Crystal record: MgPb2ZnTe4 (Pmm2)

This crystal was modelled from MgCd2ZnTe4 (Pmm2; itself made from MgCdTe2 by substitution) by replacing Cd by Pb.

The geometry is from HSE06 (VASP, 450 eV cutoff) under symmetry constraints. Values from r2SCAN (VASP) and the machine-learned potential PET-OMAD-S follow a separate relaxation.

Computing times, on virtual CPUs of a shared Intel Xeon server
Method | k-points | One run
HSE06 (VASP) | 4×2×3 | 4.5 min on 16 CPUs
r2SCAN (VASP) | 6×3×4 | 4.1 min on 4 CPUs
SCAN (VASP) | 6×3×4 | 11 min on 1 CPU
B3LYP (VASP) | 4×2×3 | 2.8 min on 16 CPUs
PET-OMAD-S | n/a | under 1 s on 1 CPU
One run is the wall time to compute the 8-atom cell from scratch, at fixed geometry with those k-points, plus any analysis of its bands, orbitals and charges, which differs between methods. Semilocal runs correct the energies, forces and stresses of HSE06 (VASP) for a coarse k-mesh, and a single run's time leaves them out.

A machine-learned potential finds that this structure, once disturbed, distorts and gains at least 59 meV per atom. Spin-orbit coupling is left out of the properties listed below, though the crystal holds Pb and Te. The HSE06 k-mesh is coarse, which can put its gap about 0.05 eV off.

The crystal is orthorhombic (Pmm2). Its primitive cell in JSON:
{"lattice_angstrom": [[4.6604, 0.0, 0.0], [0.0, 9.3578, 0.0], [0.0, 0.0, 7.1328]], "species": ["Mg", "Zn", "Pb", "Pb", "Te", "Te", "Te", "Te"], "fractional": [[0.5, 0.5, 0.4945], [0.5, 0.0, 0.5065], [0.0, 0.7587, 0.0003], [0.0, 0.2413, 0.0003], [0.5, 0.7551, 0.7064], [0.0, 0.0, 0.3107], [0.5, 0.2449, 0.7064], [0.0, 0.5, 0.2749]]}

Property | HSE06 | r2SCAN | PET-OMAD-S
Band gap (eV) | 1.18 | 0.89 | n/a
Formation energy (eV/atom) | −0.479 | −0.485 | −0.302
Volume per atom (Å³) | 38.88 | 38.63 | 37.64
Harmonic-mean electron mass (m_e) | n/a | 0.300 | n/a

In HSE06 the gap is indirect. The hybrid B3LYP in the program VASP disagrees on the band gap, giving 1.55 eV. vdW-DF3-opt2 typically makes a semiconductor's gap 1.2 eV too narrow. VdW-DF3-opt2 in the program Quantum ESPRESSO disagrees on the band gap, giving 0.52 eV.

At 0 K, PBEsol in the program VASP finds it unstable against strain.